Relaxed structures from a DFT study of interstitial Co in SiC (F-43m)

They can include metastable forms and reference structures, such as a clean host or a free molecule. Learned potentials proposed many of the starting structures, and made any amorphous part.

A periodic cell (C36CoSi36, charge +3), relaxed in r2SCAN:
73
Lattice="0 -4.3567 8.7134 8.7134 0 4.3567 -4.3567 8.7134 0" pbc="T T T"
C 1.08 1.073 1.089
C -1.104 3.256 1.076
Si 2.193 -0.017 2.141
Si -2.183 4.376 2.133
Si 0.014 2.193 2.164
Si 0 6.523 2.166
C 1.141 -1.163 3.2
C 1.089 3.265 3.243
C -1.096 1.075 3.289
C 3.24 1.064 3.266
C -1.092 5.417 3.253
C 3.259 5.438 3.253
C 1.076 7.615 3.256
Si 0.113 -0.136 4.22
Si 4.344 -0.019 4.349
Si 2.16 2.189 4.318
Si 0.018 4.344 4.32
Si -2.156 6.493 4.349
Si 2.159 6.532 4.342
Si 8.695 0.002 4.356
Si 6.526 2.138 4.378
Si 4.31 4.349 4.362
C 3.246 -1.1 5.433
Co -1.097 1.078 5.434
C 1.044 1.077 5.437
C -1.097 3.221 5.436
C 3.224 3.257 5.44
C -3.277 5.438 5.432
C 1.07 5.434 5.435
C 5.435 5.437 5.405
C 3.254 7.622 5.443
C 5.43 1.07 5.453
Si 2.171 -0.036 6.549
Si 6.495 -0.037 6.529
Si 4.314 2.164 6.497
Si 2.183 4.384 6.525
Si -0.025 6.517 6.52
Si 4.344 6.512 6.492
Si 0.01 -2.19 6.555
Si -2.211 4.351 6.55
Si 0.119 2.293 6.651
C 1.088 -1.109 7.624
C 5.419 -1.109 7.609
C -1.094 1.084 7.575
C 3.255 1.086 7.616
C -3.285 3.272 7.625
C 5.373 3.321 7.55
C -1.096 5.426 7.617
C 3.258 5.467 7.615
C 1.144 3.32 7.674
Si 6.397 2.294 8.576
Si 2.174 -2.195 8.711
Si 6.495 -2.179 8.687
Si 0.016 -0.029 8.706
Si 4.343 -0.033 8.682
Si -2.207 2.196 8.696
Si 2.2 2.168 8.736
Si -0.002 4.373 8.729
Si 4.319 4.382 8.708
C 5.442 -3.264 9.811
C 3.269 -1.098 9.796
C 7.614 -1.063 9.795
C 1.081 1.082 9.783
C 5.468 1.081 9.794
C -1.082 3.249 9.775
C 3.275 3.264 9.801
Si 4.319 -2.212 10.888
Si 2.177 0 10.87
Si 4.348 2.197 10.91
Si 2.169 4.349 10.893
Si 6.396 -0.134 11.008
C 7.609 -3.27 11.973
C 5.375 -1.159 12.036

A periodic cell (C36CoSi36, charge +1, atomic moments summing to 1.7 μB), relaxed in r2SCAN:
73
Lattice="0 -4.3567 8.7134 8.7134 0 4.3567 -4.3567 8.7134 0" pbc="T T T"
C 1.089 1.089 1.082
C -1.095 3.253 1.084
Si 2.173 0.003 2.175
Si 0.001 2.17 2.168
Si -2.179 4.338 2.179
Si 0.015 6.526 2.181
C 1.084 -1.092 3.249
C -1.086 1.068 3.241
C 1.087 3.25 3.249
C 3.265 1.08 3.257
C -1.09 5.437 3.252
C 3.234 5.417 3.269
C 1.092 7.618 3.262
Si -0.005 -0.011 4.341
Si 4.354 -0.007 4.345
Si 2.18 2.169 4.338
Si 0.021 4.356 4.323
Si -2.177 6.543 4.327
Si 8.672 0.028 4.381
Si 6.523 2.17 4.355
Si 4.347 4.345 4.35
Si 2.169 6.532 4.353
C 3.267 -1.101 5.428
C 1.097 1.066 5.421
C 5.437 1.079 5.438
C -1.05 3.286 5.392
C 3.258 3.257 5.433
C 1.087 5.436 5.431
C -3.284 5.464 5.41
C 3.257 7.615 5.441
C 5.428 5.419 5.462
Si -0.007 -2.185 6.527
Si 2.179 -0.022 6.519
Si 6.522 -0.014 6.521
Si 0.079 2.163 6.519
Si 4.342 2.165 6.517
Si 2.18 4.354 6.519
Si -2.139 4.49 6.479
Si 0.01 6.535 6.511
Si 4.345 6.533 6.533
Co -2.296 2.26 6.627
C 1.091 -1.11 7.611
C 5.442 -1.103 7.606
C -1.042 1.034 7.645
C 3.255 1.076 7.606
C 1.09 3.267 7.612
C 5.428 3.259 7.608
C 3.262 5.436 7.61
C -1.072 5.464 7.622
C -3.331 3.329 7.675
Si 6.525 2.157 8.618
Si 2.175 -2.185 8.707
Si 6.526 -2.194 8.693
Si 0.017 -0.036 8.715
Si 4.335 -0.036 8.677
Si 2.161 2.163 8.691
Si 0 4.352 8.702
Si 4.347 4.351 8.698
Si -2.134 2.125 8.847
C 5.404 1.029 9.738
C 5.438 -3.272 9.789
C 3.26 -1.102 9.792
C 7.625 -1.111 9.779
C 1.087 1.075 9.793
C -1.072 3.273 9.82
C 3.232 3.272 9.773
Si 4.207 2.122 10.832
Si 4.345 -2.193 10.878
Si 6.528 -0.094 10.876
Si 2.164 -0.027 10.877
Si 2.162 4.36 10.883
C 7.608 -3.266 11.969
C 5.428 -1.106 11.978

A periodic cell (C36CoSi36, charge -1), relaxed in r2SCAN:
73
Lattice="0 -4.3567 8.7134 8.7134 0 4.3567 -4.3567 8.7134 0" pbc="T T T"
Si -0.005 0.009 0.006
C 1.095 1.088 1.091
C -1.076 3.248 1.096
Si 2.186 -0.004 2.169
Si 0.015 2.169 2.179
Si -2.166 4.35 2.169
Si 0.021 6.531 2.163
C -1.077 1.068 3.247
C 1.109 3.259 3.248
C -1.073 5.449 3.241
C 1.095 -1.094 3.253
C 3.277 1.078 3.259
C 3.266 5.431 3.268
C 1.105 7.62 3.259
Si 0.001 -0.007 4.349
Si 4.367 -0.009 4.348
Si 2.188 2.171 4.342
Si 0.025 4.362 4.33
Si 4.368 4.356 4.346
Si -2.168 6.528 4.334
Si 6.539 2.175 4.358
Si 2.193 6.535 4.353
C 3.278 -1.107 5.431
C 1.107 1.067 5.423
C 5.449 1.078 5.443
C -1.011 3.32 5.364
C 3.272 3.259 5.432
C -3.265 5.448 5.423
C 1.109 5.447 5.429
C 5.446 5.431 5.447
C 3.265 7.621 5.446
Si 0.007 -2.188 6.527
Si 2.182 -0.022 6.52
Si 6.535 -0.015 6.532
Co -2.167 2.172 6.526
Si 0.062 2.168 6.522
Si 4.353 2.168 6.524
Si -2.168 4.4 6.522
Si 2.19 4.355 6.521
Si 0.013 6.519 6.517
Si 4.359 6.531 6.527
C 1.106 -1.117 7.618
C 5.446 -1.11 7.607
C 3.261 1.071 7.602
C 1.111 3.266 7.619
C 5.442 3.265 7.601
C -1.069 5.443 7.619
C 3.276 5.437 7.614
C -1.011 1.011 7.68
C -3.328 3.324 7.68
Si 6.541 2.17 8.65
Si 2.188 -2.2 8.708
Si 6.54 -2.19 8.698
Si 0.023 -0.024 8.718
Si 4.351 -0.023 8.691
Si 2.189 2.166 8.702
Si 0.009 4.346 8.696
Si 4.368 4.346 8.706
Si -2.168 2.172 8.756
C 5.384 1.016 9.729
C 5.451 -3.274 9.792
C 3.27 -1.111 9.788
C 7.636 -1.111 9.783
C 1.114 1.075 9.802
C -1.067 3.271 9.802
C 3.265 3.27 9.785
Si 4.36 -2.189 10.88
Si 6.54 -0.062 10.883
Si 2.198 -0.015 10.882
Si 4.313 2.174 10.883
Si 2.187 4.361 10.883
C 7.62 -3.261 11.978
C 5.439 -1.109 11.983

A periodic cell (C36CoSi36, atomic moments summing to 0.9 μB), relaxed in r2SCAN:
73
Lattice="0 -4.3567 8.7134 8.7134 0 4.3567 -4.3567 8.7134 0" pbc="T T T"
C 1.083 1.084 1.083
C -1.092 3.253 1.088
Si 2.173 -0.001 2.17
Si -0.002 2.17 2.171
Si -2.178 4.348 2.169
Si 0.009 6.529 2.171
C 1.082 -1.094 3.25
C -1.09 1.07 3.245
C 1.089 3.255 3.249
C -1.09 5.444 3.247
C 3.263 1.08 3.257
C 3.245 5.432 3.268
C 1.088 7.62 3.261
Si -0.009 -0.009 4.344
Si 4.351 -0.008 4.347
Si 2.177 2.171 4.339
Si 0.01 4.356 4.329
Si 4.351 4.353 4.347
Si -2.181 6.533 4.331
Si 8.683 0.009 4.365
Si 6.525 2.171 4.359
Si 2.17 6.536 4.353
C 3.264 -1.105 5.43
C 1.098 1.063 5.418
C 5.434 1.079 5.441
C -1.023 3.296 5.409
C 3.257 3.26 5.431
C 1.088 5.441 5.429
C -3.286 5.456 5.416
C 3.251 7.617 5.443
C 5.427 5.425 5.452
Si -0.009 -2.186 6.53
Si 2.171 -0.023 6.519
Si 6.52 -0.014 6.525
Co -2.263 2.188 6.533
Si 0.078 2.164 6.522
Si 4.34 2.168 6.52
Si -2.184 4.443 6.515
Si 2.177 4.356 6.52
Si 0.003 6.524 6.513
Si 4.343 6.531 6.529
C 1.089 -1.112 7.615
C 5.436 -1.108 7.604
C 3.249 1.075 7.602
C 1.099 3.27 7.622
C 5.428 3.268 7.602
C 3.26 5.438 7.612
C -1.076 5.457 7.622
C -1.026 1.047 7.653
C -3.271 3.342 7.703
Si 6.513 2.162 8.631
Si 2.171 -2.194 8.708
Si 6.524 -2.191 8.696
Si 0.007 -0.023 8.712
Si 4.33 -0.036 8.677
Si 2.171 2.164 8.701
Si -0.002 4.351 8.701
Si 4.352 4.351 8.702
Si -2.179 2.166 8.796
C 5.384 1.009 9.724
C 5.438 -3.271 9.792
C 3.256 -1.106 9.792
C 7.623 -1.108 9.783
C 1.092 1.077 9.797
C -1.073 3.273 9.812
C 3.247 3.275 9.787
Si 4.26 2.13 10.839
Si 4.345 -2.19 10.88
Si 6.518 -0.079 10.88
Si 2.172 -0.019 10.878
Si 2.165 4.361 10.886
C 7.605 -3.265 11.975
C 5.426 -1.109 11.985

A periodic cell (C36CoSi36, charge +2, atomic moments summing to 1 μB), relaxed in r2SCAN:
73
Lattice="0 -4.3567 8.7134 8.7134 0 4.3567 -4.3567 8.7134 0" pbc="T T T"
C 1.096 1.098 1.089
C -1.099 3.257 1.079
Si 2.174 0.004 2.179
Si -0.002 2.175 2.17
Si -2.177 4.335 2.183
Si 2.15 4.321 2.16
Si 0.015 6.52 2.188
C 1.085 -1.089 3.247
C -1.082 1.07 3.238
C 3.266 1.081 3.257
C 1.084 3.25 3.255
C -1.092 5.435 3.259
C 3.23 5.415 3.267
C 1.09 7.618 3.261
Si 0 -0.01 4.34
Si 4.353 -0.007 4.345
Si 2.184 2.168 4.339
Si 0.014 4.35 4.33
Si 4.349 4.341 4.35
Si -2.178 6.546 4.327
Si 8.659 0.047 4.396
Si 6.521 2.168 4.356
Si 2.164 6.534 4.352
C 3.269 -1.1 5.428
C 1.099 1.07 5.422
C 5.439 1.079 5.436
C -1.072 3.266 5.426
C 3.26 3.258 5.431
C 1.086 5.433 5.432
C -3.282 5.466 5.409
C 3.259 7.614 5.439
C 5.429 5.418 5.462
Si -0.003 -2.186 6.524
Si 2.181 -0.022 6.515
Si 6.523 -0.012 6.519
Si 0.084 2.165 6.521
Si 4.344 2.166 6.513
Si 2.184 4.353 6.518
Si -2.133 4.502 6.476
Si 0.013 6.537 6.508
Si 4.347 6.533 6.537
Co -2.398 2.246 6.688
C 1.092 -1.107 7.607
C 5.45 -1.101 7.608
C -1.046 1.056 7.621
C 3.261 1.077 7.608
C 1.093 3.27 7.611
C 5.431 3.258 7.606
C 3.264 5.436 7.609
C -1.065 5.474 7.626
C -3.264 3.422 7.685
Si 6.526 2.155 8.608
Si 2.175 -2.182 8.704
Si 6.529 -2.2 8.692
Si 0.015 -0.046 8.708
Si 4.331 -0.049 8.667
Si 2.158 2.159 8.682
Si 0.005 4.354 8.7
Si 4.353 4.353 8.693
Si -2.106 2.094 8.871
C 5.432 1.034 9.734
C 5.441 -3.274 9.791
C 3.263 -1.097 9.794
C 7.628 -1.111 9.778
C 1.079 1.077 9.785
C -1.071 3.278 9.822
C 3.235 3.274 9.773
Si 4.166 2.057 10.771
Si 4.344 -2.199 10.878
Si 6.526 -0.117 10.871
Si 2.16 4.356 10.886
C 7.606 -3.263 11.964
C 5.429 -1.107 11.976

A periodic cell (C36CoSi36, charge +2, atomic moments summing to 0.9 μB), relaxed in r2SCAN:
73
Lattice="0 -4.3567 8.7134 8.7134 0 4.3567 -4.3567 8.7134 0" pbc="T T T"
C 1.085 1.074 1.075
C -1.106 3.256 1.078
Si 2.191 -0.009 2.143
Si 0.004 2.178 2.147
Si -2.186 4.369 2.14
Si 0.002 6.525 2.171
C 1.134 -1.156 3.2
C -1.102 1.076 3.219
C 1.082 3.254 3.24
C 3.239 1.069 3.263
C -1.092 5.418 3.254
C 3.261 5.433 3.253
C 1.078 7.618 3.258
Si 0.096 -0.108 4.209
Si 4.34 -0.015 4.345
Si 2.156 2.183 4.326
Si 0.013 4.336 4.324
Si -2.162 6.499 4.347
Si 2.164 6.527 4.338
Si 6.524 2.143 4.375
Si 4.315 4.351 4.365
C 3.249 -1.101 5.432
Co -1.1 1.08 5.437
C 1.058 1.08 5.439
C 5.421 1.072 5.442
C -1.097 3.221 5.434
C 3.224 3.261 5.439
C -3.276 5.437 5.433
C 1.074 5.432 5.432
C 5.43 5.436 5.419
C 3.255 7.614 5.429
Si 0.007 -2.182 6.547
Si 2.167 -0.029 6.541
Si 6.506 -0.028 6.506
Si 4.312 2.164 6.499
Si -2.204 4.342 6.543
Si 2.178 4.378 6.53
Si -0.017 6.52 6.517
Si 4.342 6.513 6.496
Si 0.099 2.268 6.667
C 1.083 -1.1 7.625
C 5.427 -1.101 7.603
C -1.096 1.081 7.65
C 3.254 1.083 7.617
C -3.276 3.26 7.624
C 5.374 3.314 7.556
C -1.093 5.428 7.612
C 3.256 5.466 7.618
C 1.137 3.315 7.676
Si 6.415 2.266 8.563
Si 2.173 -2.193 8.703
Si 6.501 -2.17 8.692
Si 0.007 -0.02 8.723
Si 4.345 -0.028 8.687
Si -2.196 2.188 8.717
Si 2.198 2.167 8.738
Si -0.004 4.374 8.731
Si 4.322 4.378 8.709
C 5.441 -3.26 9.809
C 3.266 -1.101 9.793
C 7.615 -1.061 9.795
C 1.087 1.081 9.796
C 5.452 1.078 9.794
C -1.082 3.258 9.79
C 3.274 3.265 9.803
Si 4.322 -2.206 10.889
Si 2.176 -0.008 10.875
Si 4.352 2.187 10.903
Si 2.17 4.352 10.891
Si 6.416 -0.106 11.023
C 7.612 -3.268 11.972
C 5.378 -1.152 12.032
Si 4.346 4.352 13.06

A periodic cell (C72CoSi72, charge +3), relaxed in r2SCAN:
145
Lattice="-8.7134 -6.535 6.535 -8.7134 -6.535 -6.535 8.7134 -6.535 6.535" pbc="T T T"
Si -6.538 -6.53 -4.353
C -7.624 -7.624 -3.269
C -5.446 -5.445 -3.268
Si -13.074 -10.887 -2.177
Si -10.899 -8.715 -2.184
Si -6.532 -8.71 -2.183
Si -4.355 -6.53 -2.183
C -9.79 -11.966 -1.086
C -5.446 -11.979 -1.084
C -11.981 -9.8 -1.09
C -7.617 -9.795 -1.084
C -3.276 -9.81 -1.084
C -9.816 -7.618 -1.105
C -5.448 -7.624 -1.084
C -3.266 -5.444 -1.09
Si -0.003 -13.062 0.007
Si -13.074 -13.034 0.035
Si -10.893 -10.887 0.001
Si -6.557 -10.913 -0.007
Si -2.148 -10.891 -0.037
Si -8.745 -8.714 -0.037
Si -4.337 -8.691 -0.008
Si 0 -8.718 0.001
Si -6.532 -6.498 -0.037
Si -2.177 -6.527 -0.009
Si -4.356 -4.352 -0.006
Si -0.032 -4.354 0.035
Si -2.18 -2.182 -0.003
C -3.206 -12.046 1.024
C -7.687 -7.559 1.023
C -9.79 -14.153 1.103
C -5.447 -14.152 1.089
C -11.974 -11.967 1.102
C -7.631 -11.985 1.083
C 1.087 -11.98 1.089
C -9.793 -9.796 1.091
C -5.446 -9.803 1.124
C -1.1 -9.809 1.091
C -3.264 -7.619 1.083
C 1.081 -7.637 1.102
C -5.448 -5.451 1.09
C -1.103 -5.45 1.103
C -3.269 -3.268 1.087
C 1.097 -3.273 1.081
C -1.077 -1.103 1.083
Si -4.229 -11.02 2.048
Si -6.664 -8.584 2.048
Si -13.074 -15.245 2.182
Si -10.893 -13.068 2.182
Si -6.558 -13.075 2.156
Si -2.148 -13.105 2.179
Si -13.07 -10.884 2.185
Si -8.72 -10.912 2.157
Si 0.003 -10.891 2.178
Si -10.896 -8.713 2.178
Si -2.175 -8.692 2.155
Si 2.177 -8.72 2.184
Si -4.337 -6.528 2.155
Si -0.001 -6.536 2.181
Si -2.187 -4.353 2.181
Si 2.181 -4.359 2.181
Si 0.006 -2.181 2.18
C -11.981 -14.158 3.268
C -7.617 -14.153 3.274
C -3.277 -14.153 3.259
C -9.793 -11.978 3.274
C -1.099 -11.977 3.26
C -5.447 -11.944 3.266
C -11.975 -9.802 3.266
C -7.588 -9.802 3.267
Co -5.446 -9.802 3.266
C -3.305 -9.802 3.267
C 1.082 -9.802 3.266
C -5.447 -7.661 3.266
C -9.793 -7.627 3.26
C -1.101 -7.627 3.272
C 3.266 -7.624 3.266
C -3.276 -5.451 3.274
C 1.088 -5.445 3.267
C -1.089 -3.267 3.266
C 3.267 -3.267 3.267
Si 2.177 -10.884 4.348
Si 4.356 -8.72 4.347
Si -10.899 -15.252 4.353
Si -6.533 -15.252 4.358
Si -8.745 -13.105 4.355
Si -4.337 -13.076 4.378
Si 0 -13.068 4.351
Si -10.896 -10.89 4.355
Si -2.174 -10.913 4.377
Si -8.719 -8.691 4.377
Si 0.001 -8.713 4.354
Si -6.556 -6.528 4.378
Si -2.148 -6.499 4.354
Si 2.174 -6.539 4.351
Si 0.006 -4.352 4.352
Si 4.353 -4.359 4.352
Si -6.665 -11.021 4.484
Si -4.229 -8.584 4.485
C -7.625 -16.339 5.445
C -5.449 -14.153 5.443
C -3.264 -11.985 5.449
C 1.081 -11.966 5.432
C -9.793 -9.808 5.442
C -5.446 -9.802 5.408
C -1.1 -9.795 5.442
C 3.266 -9.801 5.444
C -7.629 -7.618 5.45
C 1.085 -7.624 5.443
C 5.451 -7.637 5.431
C -5.444 -5.451 5.444
C -9.817 -14.174 5.45
C -7.687 -12.045 5.51
C -3.206 -7.559 5.51
Si -6.538 -17.423 6.54
Si -4.355 -15.252 6.539
Si -2.177 -13.077 6.541
Si -4.337 -10.912 6.541
Si -0.001 -10.886 6.532
Si -6.555 -8.691 6.54
Si 2.174 -8.716 6.528
Si 4.352 -6.57 6.498
Si -0.004 -6.542 6.526
Si -6.532 -13.106 6.57
Si -2.148 -8.714 6.57
C -5.446 -16.337 7.624
C -3.266 -14.159 7.623
C -5.448 -11.979 7.617
C -1.103 -11.966 7.618
C -3.276 -9.795 7.618
C 1.088 -9.8 7.623
C -5.445 -7.625 7.618
Si -4.355 -13.075 8.716
Si -0.032 -13.034 8.714
Si -2.186 -10.888 8.716
Si 2.18 -10.887 8.709
Si 0.006 -8.715 8.717
Si 4.352 -8.715 8.709
C -3.269 -11.981 9.801
C 1.096 -11.987 9.794
C -1.09 -9.803 9.802
C 3.267 -9.802 9.801
Si -2.18 -13.071 10.886
Si 0.006 -10.889 10.887
C -1.077 -11.986 11.965

A periodic cell (C72CoSi72, charge +1, atomic moments summing to 1.7 μB), relaxed in r2SCAN:
145
Lattice="-8.7134 -6.535 6.535 -8.7134 -6.535 -6.535 8.7134 -6.535 6.535" pbc="T T T"
C -9.812 -7.623 -5.433
Si -8.724 -8.709 -4.339
Si -6.541 -6.524 -4.339
C -9.804 -9.803 -3.262
C -5.446 -9.805 -3.261
C -7.625 -7.624 -3.262
C -5.449 -5.442 -3.262
Si -13.054 -10.872 -2.184
Si -4.358 -10.894 -2.173
Si -10.89 -8.712 -2.176
Si -6.537 -8.715 -2.175
Si -8.714 -6.534 -2.173
Si -4.361 -6.537 -2.179
C -14.142 -11.948 -1.074
C -11.977 -9.797 -1.088
C -7.625 -9.806 -1.089
C -3.267 -9.801 -1.091
C -9.801 -7.627 -1.089
C -5.448 -7.625 -1.089
C -3.275 -5.452 -1.09
Si -13.067 -13.067 0.005
Si -4.359 -13.07 0.002
Si -0.037 -13.032 0.04
Si -10.896 -10.896 -0.005
Si -6.539 -10.905 -0.01
Si -2.186 -10.883 0.006
Si -8.722 -8.72 -0.009
Si -4.349 -8.709 -0.01
Si 0 -8.709 0.002
Si -6.533 -6.525 -0.01
Si -2.173 -6.533 -0.008
Si -4.355 -4.351 -0.004
Si -0.003 -4.361 0.004
Si -2.192 -2.173 0.012
C -14.142 -14.146 1.124
C -11.983 -11.982 1.09
C -7.627 -11.996 1.076
C -3.27 -11.98 1.092
C 1.087 -11.969 1.102
C -9.808 -9.808 1.084
C -5.436 -9.814 1.072
C -1.087 -9.799 1.089
C -7.635 -7.614 1.074
C -3.258 -7.622 1.077
C 1.089 -7.625 1.094
C -5.445 -5.441 1.083
C -1.089 -5.445 1.089
C -3.271 -3.266 1.092
C 1.076 -3.286 1.122
Si -6.537 -8.715 2.087
Si -13.054 -15.256 2.2
Si -4.358 -15.245 2.178
Si -10.896 -13.077 2.175
Si -6.539 -13.082 2.167
Si -2.186 -13.066 2.189
Si -13.076 -10.893 2.178
Si -8.727 -10.922 2.15
Si -4.356 -10.894 2.177
Si -0.005 -10.882 2.189
Si -10.912 -8.722 2.161
Si -2.171 -8.708 2.17
Si 2.177 -8.711 2.185
Si -4.333 -6.521 2.151
Si 0 -6.535 2.18
Si -2.175 -4.351 2.176
Si 2.183 -4.376 2.2
C -7.656 -9.853 3.213
C -9.836 -7.611 3.249
C -5.398 -7.594 3.22
C -9.804 -16.334 3.269
C -5.446 -16.334 3.266
C -11.977 -14.16 3.275
C -7.624 -14.161 3.266
C -3.268 -14.162 3.271
C -9.808 -11.988 3.264
C -5.436 -11.999 3.257
C -1.088 -11.982 3.272
C -11.986 -9.806 3.265
C -3.252 -9.812 3.258
C 1.087 -9.799 3.271
C -1.09 -7.623 3.267
C 3.268 -7.626 3.271
C 1.089 -5.454 3.276
C -3.264 -5.441 3.264
Si -10.912 -10.91 4.35
Si -8.86 -8.762 4.308
Si -6.49 -6.393 4.313
Si -8.724 -17.411 4.363
Si -10.89 -15.248 4.359
Si -6.536 -15.246 4.356
Si -8.721 -13.081 4.351
Si -4.349 -13.081 4.363
Si -6.535 -10.983 4.356
Si -2.171 -10.901 4.364
Si 2.176 -10.886 4.358
Si -4.267 -8.714 4.359
Si -0.003 -8.714 4.358
Si 4.356 -8.714 4.358
Si -2.171 -6.527 4.353
Si 2.178 -6.543 4.36
Si 0 -4.359 4.357
Co -6.641 -8.619 4.459
C -9.812 -18.505 5.449
C -7.625 -16.334 5.448
C -9.801 -14.161 5.445
C -5.449 -14.161 5.447
C 1.089 -11.977 5.444
C -1.09 -9.804 5.449
C 3.268 -9.801 5.444
C 1.087 -7.63 5.443
C 5.444 -7.624 5.448
C 3.267 -5.452 5.445
C -1.088 -5.446 5.444
C -7.635 -11.996 5.456
C -3.257 -11.994 5.45
C -5.394 -9.851 5.479
C -9.835 -9.822 5.46
C -7.684 -7.556 5.511
C -3.253 -7.614 5.458
Si -6.541 -17.41 6.548
Si -4.361 -15.25 6.534
Si -6.532 -13.08 6.546
Si -2.173 -13.079 6.538
Si 0.001 -10.892 6.535
Si -2.171 -8.719 6.545
Si 2.178 -8.713 6.529
Si -0.003 -6.545 6.527
Si -4.331 -10.92 6.551
Si -6.486 -8.762 6.68
C -5.449 -16.333 7.629
C -3.275 -14.162 7.619
C -5.444 -11.988 7.631
C -1.089 -11.982 7.626
C -3.263 -9.808 7.632
C 1.088 -9.797 7.617
C -1.088 -7.628 7.625
C 3.267 -7.628 7.62
Si -4.355 -13.076 8.72
Si -0.004 -13.067 8.71
Si -2.175 -10.895 8.721
Si 2.183 -10.872 8.696
Si 0 -8.715 8.712
C -3.271 -11.979 9.806
C 1.075 -11.949 9.786
Si -2.193 -13.06 10.899

A periodic cell (C72CoSi72, charge -1), relaxed in r2SCAN:
145
Lattice="-8.7134 -6.535 6.535 -8.7134 -6.535 -6.535 8.7134 -6.535 6.535" pbc="T T T"
C -9.813 -7.619 -5.433
Si -8.718 -8.71 -4.355
Si -6.537 -6.526 -4.355
C -9.8 -9.801 -3.264
C -7.623 -7.623 -3.268
C -5.446 -5.44 -3.264
Si -10.892 -8.714 -2.178
Si -6.536 -8.714 -2.179
Si -8.713 -6.535 -2.18
Si -4.359 -6.535 -2.178
C -14.15 -11.963 -1.078
C -11.984 -9.799 -1.092
C -7.622 -9.805 -1.089
C -3.27 -9.8 -1.093
C -9.801 -7.627 -1.093
C -5.449 -7.622 -1.09
C -3.269 -5.447 -1.092
Si -0.013 -13.056 0.014
Si -10.899 -10.892 -0.005
Si -6.536 -10.901 -0.002
Si -2.185 -10.887 0
Si -8.718 -8.717 -0.002
Si -4.353 -8.709 -0.003
Si 0 -8.714 -0.001
Si -6.535 -6.526 -0.003
Si -2.173 -6.534 -0.005
Si -4.354 -4.351 -0.005
Si -2.177 -2.176 0.007
C -14.151 -14.148 1.106
C -11.984 -11.981 1.088
C -7.629 -11.995 1.076
C -3.269 -11.981 1.089
C 1.083 -11.966 1.102
C -9.814 -9.808 1.076
C -5.435 -9.814 1.072
C -1.091 -9.8 1.087
C -7.634 -7.613 1.072
C -3.258 -7.618 1.076
C 1.087 -7.628 1.094
C -5.442 -5.432 1.075
C -1.088 -5.446 1.088
C -3.267 -3.266 1.09
C 1.078 -3.28 1.106
Si -6.535 -8.713 2.119
Si -10.899 -13.075 2.177
Si -6.536 -13.073 2.169
Si -2.185 -13.07 2.183
Si -13.068 -10.89 2.179
Si -8.726 -10.906 2.164
Si -4.36 -10.89 2.18
Si -0.004 -10.886 2.183
Si -10.891 -8.716 2.17
Si -2.181 -8.71 2.171
Si 2.177 -8.713 2.183
Si -8.71 -6.538 2.18
Si -4.345 -6.521 2.164
Si -0.004 -6.536 2.18
Si -2.172 -4.352 2.178
Si 2.179 -4.366 2.181
C -7.688 -9.867 3.201
C -5.382 -7.56 3.2
C -9.801 -16.334 3.269
C -11.984 -14.161 3.27
C -7.622 -14.159 3.265
C -3.27 -14.163 3.27
C -9.814 -11.995 3.261
C -5.435 -11.998 3.256
C -1.09 -11.982 3.269
C -11.977 -9.802 3.267
C -3.253 -9.814 3.256
C 1.085 -9.799 3.27
C -9.818 -7.614 3.256
C -1.095 -7.625 3.268
C 3.27 -7.628 3.271
C 1.088 -5.452 3.272
C -3.258 -5.433 3.261
C 3.265 -3.269 3.267
Si -8.719 -17.424 4.36
Si -10.893 -15.248 4.356
Si -6.535 -15.249 4.356
Si -8.718 -13.073 4.352
Si -4.353 -13.073 4.361
Si -6.535 -10.952 4.356
Si -10.891 -10.9 4.353
Si -2.181 -10.9 4.359
Si 2.177 -10.886 4.356
Si -8.772 -8.714 4.357
Co -6.535 -8.712 4.357
Si -4.299 -8.713 4.356
Si -0.006 -8.713 4.357
Si 4.361 -8.713 4.356
Si -6.536 -6.475 4.357
Si -2.18 -6.527 4.354
Si 2.178 -6.54 4.357
Si -4.353 -4.354 4.352
Si 0.001 -4.357 4.358
Si 4.355 -4.357 4.355
C -7.623 -16.337 5.447
C -9.802 -14.162 5.443
C -5.449 -14.159 5.448
C 1.087 -11.975 5.441
C -1.095 -9.803 5.445
C 3.27 -9.799 5.441
C 1.086 -7.628 5.442
C 5.451 -7.625 5.445
C 3.269 -5.452 5.442
C -1.09 -5.445 5.444
C -9.813 -18.502 5.451
C -7.634 -11.998 5.456
C -3.258 -11.995 5.452
C -5.383 -9.868 5.511
C -9.818 -9.815 5.457
C -7.691 -7.561 5.512
C -3.254 -7.613 5.457
Si -6.538 -17.423 6.544
Si -4.358 -15.247 6.535
Si -6.535 -13.073 6.544
Si -2.173 -13.075 6.535
Si -8.71 -10.891 6.532
Si -4.345 -10.906 6.549
Si -0.004 -10.891 6.533
Si -2.18 -8.716 6.542
Si 2.178 -8.714 6.53
Si -4.362 -6.537 6.533
Si -0.003 -6.54 6.53
Si 4.36 -6.537 6.534
Si -6.537 -8.714 6.594
C -5.446 -16.333 7.629
C -3.268 -14.161 7.623
C -5.442 -11.995 7.637
C -1.087 -11.982 7.625
C -3.258 -9.808 7.636
C 1.087 -9.799 7.618
C -1.09 -7.626 7.625
C 3.269 -7.629 7.618
Si -4.354 -13.075 8.718
Si -2.173 -10.892 8.717
Si 2.179 -10.89 8.704
Si -4.353 -8.717 8.715
Si 0.001 -8.712 8.713
Si 4.356 -8.716 8.713
C -3.267 -11.979 9.804
C 1.078 -11.964 9.791
C 3.265 -9.803 9.8
Si -2.177 -13.062 10.894
